Computed properties of Nb2Mo2CrC5 (R3m)

This crystal was built from Ti2Mo2CrC5 (R3m; itself made from Ta4WC5 by substitution) by replacing Ti by Nb.

How was it computed?
We optimised the atoms and lattice with plane-wave PBEsol, keeping the symmetry. We then ran the hybrid HSE06 on the result.

Computing times, on virtual CPUs of a shared AMD EPYC server
Method | k-points | One run
PBEsol | 11×11×11 | 2.3 min on 2 CPUs
r2SCAN | 11×11×11 | 2 min on 2 CPUs
HISS | 10×10×10 | 2.3 min on 16 CPUs
HSE06 | 10×10×10 | 1.9 min on 16 CPUs
One run is the wall time to compute the 10-atom cell from scratch, at fixed geometry with those k-points, plus any analysis of its bands, orbitals and charges, which differs between methods.

A machine-learned potential finds that this structure, once disturbed, distorts and gains at least 7 meV per atom. The formation energy's elemental references include diamond-cubic C. HSE06 tends to make a metal's bands too wide and its moments too large, so a GGA is often nearer to measurement. Bulk Nb2Mo2CrC5 was computed with parallel spins. At its relaxed geometry under PBEsol, the lower of two antiparallel starts ends within 15 meV per magnetic atom, so the true order is left open.

Where are the atoms?
The crystal is trigonal (R3m). Its primitive cell in JSON:
{"lattice_angstrom": [[3.0794, 0.0, 0.0], [-1.5397, -2.6668, 0.0], [0.0, 1.7779, -12.3409]], "species": ["C", "C", "C", "C", "C", "Nb", "Nb", "Cr", "Mo", "Mo"], "fractional": [[0.403, 0.806, 0.2091], [0.9997, 0.9993, 0.999], [0.5986, 0.1972, 0.7958], [0.8034, 0.6068, 0.4101], [0.1951, 0.3902, 0.5853], [0.8965, 0.793, 0.6895], [0.7013, 0.4026, 0.1039], [0.5002, 0.0004, 0.5007], [0.2995, 0.5991, 0.8986], [0.1027, 0.2054, 0.308]]}

What is known of its stability?
At 0 K, the machine-learned potential PET-OMat-S finds it unstable, with imaginary vibration in a supercell of 40 atoms (down to 145i cm⁻¹).

What does the calculation predict?
Property | PBEsol | HSE06
Formation energy (eV/atom) | −0.196 | n/a
Spin moment per atom (μB) | 0.12 | 0.22
Volume per atom (Å³) | 10.13 | n/a

It has no band gap in PBEsol. It has none in HISS or HSE06 either.